Relaxed structures: NiAl2

In NiAl2, every Ni atom was replaced by Ti or Cu. Each began in the structure of NiAl2, and the atoms and the lattice relaxed within its symmetry.

NiAl2 (P-3m1), relaxed in RPBE (SIESTA):
{"group": "P-3m1", "cell": {"a": 2.813, "c": 6.134}, "sites": [["Al", "2d", "1/3", "2/3", 0.8094], ["Ni", "1b", 0, 0, 0.5]]}

TiAl2 (P-3m1), unstable to distortion according to a learned potential, relaxed in r2SCAN (our DFT code):
{"group": "P-3m1", "cell": {"a": 2.868, "c": 6.917}, "sites": [["Al", "2d", "1/3", "2/3", 0.8311], ["Ti", "1b", 0, 0, 0.5]]}

TiAl2 (P-3m1), unstable to distortion according to a learned potential, relaxed in RPBE (SIESTA):
{"group": "P-3m1", "cell": {"a": 2.9, "c": 6.982}, "sites": [["Al", "2d", "1/3", "2/3", 0.8322], ["Ti", "1b", 0, 0, 0.5]]}

CuAl2 (P-3m1), relaxed in RPBE (SIESTA):
{"group": "P-3m1", "cell": {"a": 2.854, "c": 6.331}, "sites": [["Al", "2d", "1/3", "2/3", 0.8207], ["Cu", "1b", 0, 0, 0.5]]}

CuAl2 (P-3m1), held on the lattice of NiAl2, relaxed in r2SCAN (our DFT code):
{"group": "P-3m1", "cell": {"a": 2.772, "c": 6.066}, "sites": [["Al", "2d", "1/3", "2/3", 0.8182], ["Cu", "1b", 0, 0, 0.5]]}

CuAl2 (P-3m1), held on the lattice of NiAl2, relaxed in RPBE (SIESTA):
{"group": "P-3m1", "cell": {"a": 2.812, "c": 6.135}, "sites": [["Al", "2d", "1/3", "2/3", 0.821], ["Cu", "1b", 0, 0, 0.5]]}
